Relaxed structures: Cd3Zn5Te8

Hydrostatic pressure was applied to Cd3Zn5Te8. The atoms and the lattice relaxed at each pressure.

Cd3Zn5Te8 (R3m), relaxed in PBEsol (VASP):
{"group": "R3m", "cell": {"a": 4.395, "c": 86.72}, "sites": [["Cd", "3a", 0, 0, 0.1864], ["Cd", "3a", 0, 0, 0.4351], ["Cd", "3a", 0, 0, 0.5645], ["Te", "3a", 0, 0, 0.0298], ["Te", "3a", 0, 0, 0.1541], ["Te", "3a", 0, 0, 0.2835], ["Te", "3a", 0, 0, 0.4029], ["Te", "3a", 0, 0, 0.5324], ["Te", "3a", 0, 0, 0.6566], ["Te", "3a", 0, 0, 0.7811], ["Te", "3a", 0, 0, 0.9105], ["Zn", "3a", 0, 0, 0.0601], ["Zn", "3a", 0, 0, 0.3138], ["Zn", "3a", 0, 0, 0.687], ["Zn", "3a", 0, 0, 0.8114], ["Zn", "3a", 0, 0, 0.9408]]}

Cd3Zn5Te8 (R3m), at 1.5 GPa, relaxed in r2SCAN (VASP):
{"group": "R3m", "cell": {"a": 4.383, "c": 86.694}, "sites": [["Cd", "3a", 0, 0, 0.4354], ["Cd", "3a", 0, 0, 0.565], ["Cd", "3a", 0, 0, 0.8138], ["Te", "3a", 0, 0, 0.0893], ["Te", "3a", 0, 0, 0.2189], ["Te", "3a", 0, 0, 0.3433], ["Te", "3a", 0, 0, 0.4675], ["Te", "3a", 0, 0, 0.5972], ["Te", "3a", 0, 0, 0.7164], ["Te", "3a", 0, 0, 0.846], ["Te", "3a", 0, 0, 0.9703], ["Zn", "3a", 0, 0, 0.0591], ["Zn", "3a", 0, 0, 0.1887], ["Zn", "3a", 0, 0, 0.3131], ["Zn", "3a", 0, 0, 0.6861], ["Zn", "3a", 0, 0, 0.94]]}

Cd3Zn5Te8 (R3m), at 1.5 GPa, relaxed in PBEsol (VASP):
{"group": "R3m", "cell": {"a": 4.349, "c": 85.94}, "sites": [["Cd", "3a", 0, 0, 0.1863], ["Cd", "3a", 0, 0, 0.435], ["Cd", "3a", 0, 0, 0.5645], ["Te", "3a", 0, 0, 0.0297], ["Te", "3a", 0, 0, 0.1541], ["Te", "3a", 0, 0, 0.2836], ["Te", "3a", 0, 0, 0.4028], ["Te", "3a", 0, 0, 0.5324], ["Te", "3a", 0, 0, 0.6567], ["Te", "3a", 0, 0, 0.7811], ["Te", "3a", 0, 0, 0.9106], ["Zn", "3a", 0, 0, 0.0601], ["Zn", "3a", 0, 0, 0.3139], ["Zn", "3a", 0, 0, 0.687], ["Zn", "3a", 0, 0, 0.8114], ["Zn", "3a", 0, 0, 0.9409]]}

Cd3Zn5Te8 (R3m), at 3 GPa, relaxed in r2SCAN (VASP):
{"group": "R3m", "cell": {"a": 4.342, "c": 86.007}, "sites": [["Cd", "3a", 0, 0, 0.4354], ["Cd", "3a", 0, 0, 0.5652], ["Cd", "3a", 0, 0, 0.8139], ["Te", "3a", 0, 0, 0.0892], ["Te", "3a", 0, 0, 0.2188], ["Te", "3a", 0, 0, 0.3433], ["Te", "3a", 0, 0, 0.4675], ["Te", "3a", 0, 0, 0.5973], ["Te", "3a", 0, 0, 0.7163], ["Te", "3a", 0, 0, 0.846], ["Te", "3a", 0, 0, 0.9703], ["Zn", "3a", 0, 0, 0.059], ["Zn", "3a", 0, 0, 0.1886], ["Zn", "3a", 0, 0, 0.3131], ["Zn", "3a", 0, 0, 0.6861], ["Zn", "3a", 0, 0, 0.94]]}

Cd3Zn5Te8 (R3m), at 3 GPa, relaxed in PBEsol (VASP):
{"group": "R3m", "cell": {"a": 4.309, "c": 85.268}, "sites": [["Cd", "3a", 0, 0, 0.4355], ["Cd", "3a", 0, 0, 0.5651], ["Cd", "3a", 0, 0, 0.8138], ["Te", "3a", 0, 0, 0.0892], ["Te", "3a", 0, 0, 0.2189], ["Te", "3a", 0, 0, 0.3433], ["Te", "3a", 0, 0, 0.4675], ["Te", "3a", 0, 0, 0.5973], ["Te", "3a", 0, 0, 0.7164], ["Te", "3a", 0, 0, 0.846], ["Te", "3a", 0, 0, 0.9703], ["Zn", "3a", 0, 0, 0.059], ["Zn", "3a", 0, 0, 0.1886], ["Zn", "3a", 0, 0, 0.313], ["Zn", "3a", 0, 0, 0.6861], ["Zn", "3a", 0, 0, 0.94]]}

Cd3Zn5Te8 (R3m), at 4.5 GPa, relaxed in r2SCAN (VASP):
{"group": "R3m", "cell": {"a": 4.304, "c": 85.408}, "sites": [["Cd", "3a", 0, 0, 0.4355], ["Cd", "3a", 0, 0, 0.5653], ["Cd", "3a", 0, 0, 0.8139], ["Te", "3a", 0, 0, 0.0891], ["Te", "3a", 0, 0, 0.2188], ["Te", "3a", 0, 0, 0.3433], ["Te", "3a", 0, 0, 0.4675], ["Te", "3a", 0, 0, 0.5974], ["Te", "3a", 0, 0, 0.7163], ["Te", "3a", 0, 0, 0.846], ["Te", "3a", 0, 0, 0.9703], ["Zn", "3a", 0, 0, 0.0589], ["Zn", "3a", 0, 0, 0.1886], ["Zn", "3a", 0, 0, 0.3131], ["Zn", "3a", 0, 0, 0.6861], ["Zn", "3a", 0, 0, 0.94]]}

Cd3Zn5Te8 (R3m), at 4.5 GPa, relaxed in PBEsol (VASP):
{"group": "R3m", "cell": {"a": 4.272, "c": 84.673}, "sites": [["Cd", "3a", 0, 0, 0.4355], ["Cd", "3a", 0, 0, 0.5653], ["Cd", "3a", 0, 0, 0.8139], ["Te", "3a", 0, 0, 0.0891], ["Te", "3a", 0, 0, 0.2188], ["Te", "3a", 0, 0, 0.3433], ["Te", "3a", 0, 0, 0.4675], ["Te", "3a", 0, 0, 0.5973], ["Te", "3a", 0, 0, 0.7163], ["Te", "3a", 0, 0, 0.846], ["Te", "3a", 0, 0, 0.9703], ["Zn", "3a", 0, 0, 0.0589], ["Zn", "3a", 0, 0, 0.1886], ["Zn", "3a", 0, 0, 0.313], ["Zn", "3a", 0, 0, 0.686], ["Zn", "3a", 0, 0, 0.94]]}

Cd3Zn5Te8 (R3m), at 6 GPa, relaxed in r2SCAN (VASP):
{"group": "R3m", "cell": {"a": 4.27, "c": 84.885}, "sites": [["Cd", "3a", 0, 0, 0.4355], ["Cd", "3a", 0, 0, 0.5653], ["Cd", "3a", 0, 0, 0.814], ["Te", "3a", 0, 0, 0.089], ["Te", "3a", 0, 0, 0.2187], ["Te", "3a", 0, 0, 0.3433], ["Te", "3a", 0, 0, 0.4674], ["Te", "3a", 0, 0, 0.5974], ["Te", "3a", 0, 0, 0.7163], ["Te", "3a", 0, 0, 0.846], ["Te", "3a", 0, 0, 0.9703], ["Zn", "3a", 0, 0, 0.0589], ["Zn", "3a", 0, 0, 0.1886], ["Zn", "3a", 0, 0, 0.3131], ["Zn", "3a", 0, 0, 0.6861], ["Zn", "3a", 0, 0, 0.9401]]}

Cd3Zn5Te8 (R3m), at 6 GPa, relaxed in PBEsol (VASP):
{"group": "R3m", "cell": {"a": 4.239, "c": 84.154}, "sites": [["Cd", "3a", 0, 0, 0.4355], ["Cd", "3a", 0, 0, 0.5654], ["Cd", "3a", 0, 0, 0.814], ["Te", "3a", 0, 0, 0.089], ["Te", "3a", 0, 0, 0.2188], ["Te", "3a", 0, 0, 0.3433], ["Te", "3a", 0, 0, 0.4674], ["Te", "3a", 0, 0, 0.5974], ["Te", "3a", 0, 0, 0.7162], ["Te", "3a", 0, 0, 0.8461], ["Te", "3a", 0, 0, 0.9703], ["Zn", "3a", 0, 0, 0.0588], ["Zn", "3a", 0, 0, 0.1886], ["Zn", "3a", 0, 0, 0.313], ["Zn", "3a", 0, 0, 0.6859], ["Zn", "3a", 0, 0, 0.94]]}
